Ge6SnSe8 (R-3)

The starting structure is a calculated one from the Alexandria database (agm003700152).

Structure relaxed by r2SCAN+rVV10 in our DFT code. Also run on that structure: the hybrid HSE06 (VASP) and the hybrid HISS (our DFT code). Relaxed separately: rVV10 (our DFT code).

Computing times, on virtual CPUs of a shared Intel Xeon server
Method | k-points | One run
r2SCAN+rVV10 (our DFT code) | 3×3×3 | 68 s on 2 CPUs
r2SCAN+rVV10 (VASP) | 3×3×3 | not given
rVV10 (our DFT code) | 3×3×3 | 91 s on 1 CPU
r2SCAN (our DFT code) | 3×3×3 | 75 s on 1 CPU
HSE06 (VASP) | 2×2×2 | not given
HISS (our DFT code) | 2×2×2 | 1.8 min on 2 CPUs
One run is the wall time to compute the 15-atom cell from scratch, at fixed geometry with those k-points, plus any analysis of its bands, orbitals and charges, which differs between methods. Semilocal runs correct the energies, forces and stresses of HISS (our DFT code) for a coarse k-mesh, and a single run's time leaves them out.

HISS is a doubly range-separated hybrid on PBE, with exact exchange only at middle range.

The crystal is trigonal, R-3 (No. 148, hexagonal axes), with a = 9.190 Å, c = 15.926 Å. Its sites are Ge 18f (0.0917, 0.4291, 0.0292); Se 6c (0, 0, 0.2828), 18f (0.2293, 0.2647, 0.0926); Sn 3a (0, 0, 0). Sn has 6 Se at 2.72 Å.

Property | Method and value
Band gap (eV) | r2SCAN+rVV10 gives 0.57, HSE06 gives 0.88, rVV10 gives 0.17, HISS gives 1.01
Formation energy (eV/atom) | r2SCAN+rVV10 gives −0.201, rVV10 gives −0.206
Volume per atom (Å³) | r2SCAN+rVV10 gives 25.89, rVV10 gives 26.81
Bulk modulus (GPa) | rVV10 gives 28
Harmonic-mean electron mass (m_e) | r2SCAN+rVV10 gives 0.680, HISS gives 0.567
Harmonic-mean hole mass (m_e) | r2SCAN+rVV10 gives 0.95, HISS gives 0.94
Shear modulus (GPa) | rVV10 gives 11
Highest TO phonon at Γ (cm⁻¹) | rVV10 gives 206

In r2SCAN+rVV10 the gap is indirect; the valence edge is mainly Se p and Ge s; the conduction edge is mainly Se p and Sn s.

At 0 K, rVV10 finds no imaginary vibration at the zone centre.